Relaxed structures: Tl3AsSe3

In Tl3AsSe3, one Se atom in 12 was replaced by P, S or I. All runs used one cell of 28 atoms, in which the atoms and the lattice relaxed.

Tl3AsSe3 (R3m), relaxed in r2SCAN (VASP):
{"group": "R3m", "cell": {"a": 10.168, "c": 7.11}, "sites": [["As", "3a", 0, 0, 0.3035], ["Se", "9b", 0.087, 0.5435, 0.8252], ["Tl", "9b", 0.0654, 0.5327, 0.3773]]}

Tl3AsSe3 (R3m), relaxed in PBE (VASP):
{"group": "R3m", "cell": {"a": 10.367, "c": 7.154}, "sites": [["As", "3a", 0, 0, 0.3031], ["Se", "9b", 0.0881, 0.544, 0.8254], ["Tl", "9b", 0.0596, 0.5298, 0.3772]]}

P substituting for Se in Tl3AsSe3 (R3m), 1 in 12, spin-polarized, relaxed in r2SCAN (VASP):
28
Lattice="-5.0317 8.7152 0 5.2381 8.8344 -0.024 0.0893 5.8617 -9.3429" pbc="T T T"
As 0.23 17.563 -9.19
Se 0.21 15.353 -8.246
Se -1.694 18.651 -8.246
Se 2.058 18.619 -8.042
Tl 3.268 15.828 -7.341
Tl 0.246 21.062 -7.341
Tl -2.792 15.818 -7.184
As 0.192 11.731 -6.741
Se 0.099 9.468 -5.894
Se -1.814 12.782 -5.894
P 1.93 12.735 -5.704
Tl 3.185 10.048 -5.078
Tl 0.23 15.165 -5.078
Tl -2.902 9.945 -4.873
As 0.112 5.875 -4.453
Se 0.057 3.673 -3.501
Se -1.822 6.928 -3.501
Se 1.929 6.924 -3.286
Tl 2.287 12.941 -2.759
Tl 0.118 9.374 -2.68
Tl -1.886 12.846 -2.68
As 0.238 17.568 -2.16
Se 3.353 9.942 -1.197
Se 0.223 15.363 -1.197
Se -3.175 9.787 -0.981
Tl 0.022 3.529 -0.276
Tl -1.965 6.97 -0.276
Tl 2.255 7.112 -0.187

P substituting for Se in Tl3AsSe3 (R3m), 1 in 12, spin-polarized, relaxed in PBE (VASP):
28
Lattice="-5.1147 8.8589 0 5.3615 9.0014 0.0248 0.0593 5.9402 -9.281" pbc="T T T"
As 0.249 17.861 -9.116
Se 0.208 15.628 -8.148
Se -1.706 18.943 -8.148
Se 2.112 18.937 -7.983
Tl 3.233 16.058 -7.196
Tl 0.179 21.348 -7.196
Tl -2.82 16.089 -7.103
As 0.241 11.951 -6.736
Se 0.137 9.67 -5.82
Se -1.786 13.001 -5.82
P 2.045 12.992 -5.748
Tl 3.164 10.253 -4.97
Tl 0.232 15.331 -4.97
Tl -2.891 10.143 -4.855
As 0.132 5.982 -4.441
Se 0.076 3.751 -3.478
Se -1.828 7.049 -3.478
Se 1.987 7.053 -3.289
Tl 2.383 13.188 -2.771
Tl 0.109 9.48 -2.595
Tl -1.965 13.072 -2.595
As 0.269 17.873 -2.116
Se 3.43 10.106 -1.146
Se 0.237 15.636 -1.146
Se -3.242 9.94 -0.984
Tl -0.042 3.521 -0.229
Tl -2.086 7.062 -0.229
Tl 2.331 7.252 -0.148

S substituting for Se in Tl3AsSe3 (R3m), 1 in 12, relaxed in r2SCAN (VASP):
28
Lattice="-5.0523 8.7508 0 5.1165 8.7878 -0.0265 0.0458 5.8603 -9.4724" pbc="T T T"
As 0.09 17.554 -9.276
Se 0.077 15.371 -8.276
Se -1.807 18.634 -8.276
Se 1.949 18.627 -8.195
Tl -2.954 15.796 -7.384
Tl 3.123 15.801 -7.449
Tl 0.089 21.056 -7.449
As 0.12 11.737 -6.87
Se 0.059 9.527 -5.903
Se -1.824 12.789 -5.903
S 1.824 12.721 -5.802
Tl 3.082 9.999 -5.092
Tl 0.096 15.172 -5.092
Tl -2.967 9.955 -5.011
As 0.046 5.861 -4.534
Se 0.018 3.678 -3.539
Se -1.858 6.928 -3.539
Se 1.9 6.931 -3.439
Tl 0.041 9.362 -2.712
Tl -1.976 12.856 -2.712
Tl 2.096 12.878 -2.73
As 0.074 17.544 -2.179
Se 3.24 9.884 -1.168
Se 0.075 15.365 -1.168
Se -3.184 9.83 -1.076
Tl 0.014 3.523 -0.337
Tl -1.995 7.001 -0.337
Tl 2.095 7.043 -0.284

S substituting for Se in Tl3AsSe3 (R3m), 1 in 12, relaxed in PBE (VASP):
28
Lattice="-5.1497 8.9196 0 5.2213 8.9609 -0.0447 0.0655 5.9842 -9.5454" pbc="T T T"
As 0.103 17.898 -9.357
Se 0.099 15.686 -8.349
Se -1.815 19.001 -8.349
Se 1.996 18.992 -8.287
Tl -2.949 16.137 -7.451
Tl 3.17 16.16 -7.53
Tl 0.131 21.424 -7.53
As 0.123 11.964 -6.919
Se 0.062 9.718 -5.957
Se -1.852 13.034 -5.957
S 1.84 12.955 -5.833
Tl -2.976 10.175 -5.061
Tl 3.11 10.234 -5.142
Tl 0.119 15.415 -5.142
As 0.054 5.977 -4.567
Se 0.03 3.765 -3.562
Se -1.874 7.063 -3.562
Se 1.942 7.067 -3.484
Tl 0.053 9.498 -2.747
Tl -2.048 13.136 -2.747
Tl 2.198 13.162 -2.746
As 0.085 17.888 -2.211
Se 3.322 10.075 -1.194
Se 0.087 15.679 -1.194
Se -3.247 10.018 -1.095
Tl 0.03 3.541 -0.339
Tl -2.068 7.175 -0.339
Tl 2.187 7.209 -0.315

I substituting for Se in Tl3AsSe3 (R3m), 1 in 12, spin-polarized, relaxed in r2SCAN (VASP):
28
Lattice="-5.2722 9.1317 0 4.9804 8.9632 0.022 -0.1109 6.0238 -9.3197" pbc="T T T"
As -0.311 18.084 -9.099
Se 1.863 19.339 -8.283
Se -0.226 15.975 -8.007
Se -2.095 19.212 -8.007
Tl -3.302 16.357 -7.377
Tl 2.842 16.442 -7.196
Tl -0.157 21.635 -7.196
As -0.971 11.615 -7.065
I 1.924 13.286 -6.105
Se -0.296 9.832 -5.651
Se -2.178 13.092 -5.651
Tl -3.381 10.224 -4.899
Tl 2.749 10.235 -4.846
Tl -0.306 15.527 -4.846
As -0.141 6.007 -4.448
Se 1.844 7.152 -3.701
Se -0.07 3.894 -3.296
Se -1.935 7.124 -3.296
Tl -0.131 9.576 -2.484
Tl 1.893 13.269 -2.515
Tl -2.316 13.362 -2.484
As -0.336 18.07 -2.168
Se -3.32 10.259 -1.434
Se 3.137 10.054 -1.048
Se -0.269 15.953 -1.048
Tl 1.923 7.198 -0.402
Tl 0.074 3.465 -0.227
Tl -2.234 7.463 -0.227

I substituting for Se in Tl3AsSe3 (R3m), 1 in 12, spin-polarized, relaxed in PBE (VASP):
28
Lattice="-5.4047 9.3612 0 5.0301 9.1449 0.0028 -0.121 6.1709 -9.3613" pbc="T T T"
As -0.411 18.485 -9.155
Se -3.074 10.707 -8.329
Se -0.306 16.353 -8.066
Se -2.205 19.642 -8.066
Tl -3.399 16.76 -7.442
Tl 2.756 16.834 -7.225
Tl -0.258 22.053 -7.225
As -1.053 11.874 -7.108
I 1.891 13.574 -6.172
Se -0.385 10.049 -5.673
Se -2.299 13.364 -5.673
Tl -3.457 10.485 -4.885
Tl 2.672 10.466 -4.884
Tl -0.409 15.804 -4.884
As -0.158 6.15 -4.476
Se 1.867 7.318 -3.77
Se -0.075 4.014 -3.307
Se -1.966 7.29 -3.307
Tl -0.184 9.769 -2.48
Tl 1.939 13.601 -2.531
Tl -2.441 13.679 -2.48
As -0.395 18.494 -2.199
Se -3.391 10.524 -1.48
Se 3.197 10.279 -1.061
Se -0.309 16.352 -1.061
Tl 2.002 7.397 -0.465
Tl 0.073 3.521 -0.218
Tl -2.319 7.664 -0.218
